HfZr2SiO8 (P2/m)

HfZr2SiO8 was derived from HfTi2SiO8 (P2/m; itself made from TiO2 by substitution) by replacing Ti by Zr.

We optimised the atoms and lattice with plane-wave PBEsol in VASP, keeping the symmetry. We then ran LAK (VASP) on the result. For comparison we relaxed it with the machine-learned potential SevenNet-l3i5.

Computing times, on virtual CPUs of a shared server
Method | k-points | One run
PBEsol (VASP) | 5×8×3 | 4.5 min on 1 CPU
LAK (VASP) | 5×8×3 | 5 min on 2 CPUs
SevenNet-l3i5 | n/a | under 1 s on 1 CPU
One run is the wall time to compute the 12-atom cell from scratch, at fixed geometry with those k-points, plus any analysis of its bands, orbitals and charges, which differs between methods.

A machine-learned potential finds that this structure, once disturbed, distorts and gains at least 92 meV per atom.

The crystal is monoclinic (P2/m). Its primitive cell in POSCAR format:
HfZr2SiO8
1.0
4.6668 0 0.0611
0 3.127 0
0.1234 0 9.3939
O Si Zr Hf
8 1 2 1
Direct
0.6803 0.5 0.0853
0.764 0 0.8684
0.236 0 0.1316
0.3197 0.5 0.9147
0.6991 0.5 0.5994
0.81 0 0.3358
0.19 0 0.6642
0.3009 0.5 0.4006
0.5 0 0
0.9938 0.5 0.768
0.0062 0.5 0.232
0.5 0 0.5

Hf has 6 O at 2.06 to 2.09 Å; Zr has 6 O at 2.05 to 2.12 Å; Si has 6 O at 1.72 to 1.96 Å.

Property | Method and value
Band gap (eV) | PBEsol gives 2.52, LAK gives 3.29
Formation energy (eV/atom) | PBEsol gives −3.247, SevenNet-l3i5 gives −3.077
Volume per atom (Å³) | PBEsol gives 11.42, SevenNet-l3i5 gives 11.83
Bulk modulus (GPa) | SevenNet-l3i5 gives 218
Harmonic-mean electron mass (m_e) | PBEsol gives 0.663
Harmonic-mean hole mass (m_e) | PBEsol gives 2.02

In PBEsol the gap is direct; the valence edge is mainly O p; the conduction edge is mainly Zr d.

At 0 K, SevenNet-l3i5 finds it unstable, with imaginary vibration at the zone centre (down to 225i cm⁻¹).